Relaxed structures: Zr3InC

One point defect at a time was put into Zr3InC: Zr vacancy (15-fold site); Zr vacancy (14-fold site). The perfect cell has 30 atoms. Its lattice was held, and the atoms relaxed.

A neutral Zr vacancy (15-fold site) in Zr3InC (C2/m), 30-atom cell, relaxed in r2SCAN:
29
Lattice="3.3696 0 -7.5225 -5.3996 -7.1011 -0.0221 -5.3996 7.1011 -0.0221" pbc="T T T"
Zr -3.815 -4.736 -7.064
Zr -3.799 0 -7.068
C 1.698 0 -7.055
Zr -3.815 4.736 -7.064
C -3.623 -2.342 -6.969
C -3.623 2.342 -6.969
Zr -1.531 -2.355 -6.067
Zr -1.531 2.355 -6.067
Zr 0.768 0 -5.122
Zr -4.65 -2.379 -5.004
Zr -4.65 2.379 -5.004
In -2.253 -4.875 -4.455
In -2.253 4.875 -4.455
In -2.328 0 -4.179
In -5.041 -4.777 -3.27
In -5.127 0 -3.291
In -5.041 4.777 -3.27
Zr -2.757 -2.494 -2.518
Zr -8.112 0 -2.536
Zr -2.757 2.494 -2.518
Zr -5.941 -2.396 -1.49
Zr -5.941 2.396 -1.49
Zr -0.458 0 -1.361
C -3.858 -2.374 -0.563
C -9.167 0 -0.567
Zr -3.674 0 -0.58
C -3.858 2.374 -0.563
Zr -3.697 -4.76 -0.426
Zr -3.697 4.76 -0.426

A neutral Zr vacancy (15-fold site) in Zr3InC (C2/m), 30-atom cell, relaxed in PBEsol:
29
Lattice="3.3666 0 -7.4666 -5.3402 -7.0308 0.0026 -5.3402 7.0308 0.0026" pbc="T T T"
Zr -3.724 -4.694 -6.995
C 1.714 0 -6.998
Zr -3.724 4.694 -6.995
C -3.542 -2.327 -6.904
Zr -3.722 0 -6.944
C -3.542 2.327 -6.904
Zr -1.482 -2.321 -5.995
Zr -1.482 2.321 -5.995
Zr 0.781 0 -5.077
Zr -4.55 -2.388 -4.941
Zr -4.55 2.388 -4.941
In -2.18 -4.853 -4.419
In -2.18 4.853 -4.419
In -2.285 0 -4.098
In -5.097 0 -3.286
In -4.975 -4.739 -3.199
In -4.975 4.739 -3.199
Zr -2.723 -2.496 -2.484
Zr -8.039 0 -2.455
Zr -2.723 2.496 -2.484
Zr -5.873 -2.362 -1.46
Zr -5.873 2.362 -1.46
Zr -0.458 0 -1.358
Zr -3.643 0 -0.584
C -3.814 -2.351 -0.537
C -9.075 0 -0.492
C -3.814 2.351 -0.537
Zr -3.673 -4.717 -0.381
Zr -3.673 4.717 -0.381

A neutral Zr vacancy (14-fold site) in Zr3InC (C2/m), 30-atom cell, relaxed in r2SCAN:
29
Lattice="3.3696 0 -7.5225 -5.3996 -7.1011 -0.0221 -5.3996 7.1011 -0.0221" pbc="T T T"
Zr -3.76 0 -7.25
Zr -3.8 -4.712 -6.984
C -3.584 -2.342 -7.048
C 1.831 0 -6.996
C -3.584 2.342 -7.048
Zr -3.8 4.712 -6.984
Zr -1.514 -2.455 -6.063
Zr -6.918 0 -6.105
Zr -1.514 2.455 -6.063
Zr -4.673 -2.161 -5.088
Zr -4.673 2.161 -5.088
Zr 0.77 0 -5.015
In -2.402 0 -4.379
In -2.319 -4.971 -4.021
In -2.319 4.971 -4.021
In -5.109 -4.648 -3.447
In -5.109 4.648 -3.447
In -5.501 0 -3.046
Zr -2.731 -2.35 -2.519
Zr -2.731 2.35 -2.519
Zr -5.845 -2.521 -1.467
Zr -0.475 0 -1.496
Zr -5.845 2.521 -1.467
Zr -3.613 -4.788 -0.628
C -9.218 0 -0.571
Zr -3.613 4.788 -0.628
C -3.809 -2.401 -0.549
Zr -3.613 0 -0.498
C -3.809 2.401 -0.549

A neutral Zr vacancy (14-fold site) in Zr3InC (C2/m), 30-atom cell, relaxed in PBEsol:
29
Lattice="3.3666 0 -7.4666 -5.3402 -7.0308 0.0026 -5.3402 7.0308 0.0026" pbc="T T T"
Zr -3.665 0 -7.175
C -3.516 -2.324 -6.971
C -3.516 2.324 -6.971
Zr -3.714 -4.667 -6.896
C 1.843 0 -6.942
Zr -3.714 4.667 -6.896
Zr -1.469 -2.445 -5.994
Zr -6.805 0 -6.001
Zr -1.469 2.445 -5.994
Zr -4.59 -2.13 -5.024
Zr 0.805 0 -4.966
Zr -4.59 2.13 -5.024
In -2.32 0 -4.357
In -2.271 -4.907 -3.966
In -2.271 4.907 -3.966
In -5.055 -4.597 -3.391
In -5.055 4.597 -3.391
In -5.407 0 -2.997
Zr -2.708 -2.3 -2.481
Zr -2.708 2.3 -2.481
Zr -0.468 0 -1.484
Zr -5.786 -2.491 -1.429
Zr -5.786 2.491 -1.429
Zr -3.583 -4.736 -0.612
Zr -3.583 4.736 -0.612
C -3.765 -2.375 -0.516
C -9.115 0 -0.526
Zr -3.596 0 -0.457
C -3.765 2.375 -0.516
